Computed properties of VPt2S6 (R-3)

This crystal was derived from VSn2S6 (R-3; itself made from SnS2 by substitution) by replacing Sn by Pt.

We optimised the atoms and lattice with plane-wave rVV10 in our DFT code, keeping the symmetry. We then ran the hybrid HSE06 (our DFT code) and MS-B86bl (VASP) on the result.

Computing times, on virtual CPUs of a shared AMD EPYC server
Method | k-points | One run
rVV10 (our DFT code) | 6×6×6 | 58 s on 1 CPU
MS-B86bl (VASP) | 6×6×6 | not given
r2SCAN+rVV10 (our DFT code) | 6×6×6 | 61 s on 1 CPU
HSE06 (our DFT code) | 6×6×6 | 68 s on 8 CPUs
PBEsol+DMFT (w2dynamics) | 8×8×8 | not given
One run is the wall time to compute the 9-atom cell from scratch, at fixed geometry with those k-points, plus any analysis of its bands, orbitals and charges, which differs between methods. DMFT's k-points and times are for primitive cells, which can have fewer atoms, and one run covers its bands and all the iterations of its loop.

A machine-learned potential finds that this structure, once disturbed, distorts and gains at least 13 meV per atom. The formation energy's elemental references include the S8 molecule. HSE06 tends to make a metal's bands too wide and its moments too large, so a GGA is often nearer to measurement. MS-B86bl is a meta-GGA “made simple”, meant for molecules on metals. Bulk VPt2S6 was computed with parallel spins. At its relaxed geometry under rVV10, the lower of two antiparallel starts ends within 15 meV per magnetic atom, so the true order is left open. The geometry comes from the rVV10 functional, which tends to make lattice constants too large, by up to about 3%.

The crystal is trigonal (R-3). Its primitive cell in extended XYZ format, in Å:
9
Lattice="3.0738 1.7746 5.2249 -3.0738 1.7746 5.2249 0 -3.5493 5.2249" pbc="T T T"
S -1.023 -1.791 6.529
S 1.039 -1.781 9.146
S 2.062 0.01 6.529
S -2.062 -0.01 9.146
S -1.039 1.781 6.529
S 1.023 1.791 9.146
V 0 0 0
Pt 0 0 10.442
Pt 0 0 5.233

Property | Method and value
Formation energy (eV/atom) | rVV10 gives −0.557
Spin moment per atom (μB) | rVV10 gives 0.12, HSE06 gives 0.17, MS-B86bl gives 0.13
Volume per atom (Å³) | rVV10 gives 19.00
Bulk modulus (GPa) | rVV10 gives 51

It has no band gap in rVV10, and the states at the Fermi level are mainly V d and S p. It has none in HSE06 either. The hybrid HSE06 in the program VASP has no result, as it failed a test of convergence. Dynamical mean-field theory (PBEsol+DMFT in w2dynamics; U = 4.9 eV and J = 0.64 eV on V d; a static U of 3 eV on S p) describes the paramagnet at 600 K. Such results depend on U and J, and some true Mott insulators stay metals. The paramagnet is a metal whose quasiparticles are damped, so its mass enhancement is rough. It has a mass enhancement of 2.4 and unscreened d moments of up to 1.3 μB.

At 0 K, rVV10 finds it unstable, with imaginary vibration at the zone centre (down to 63i cm⁻¹).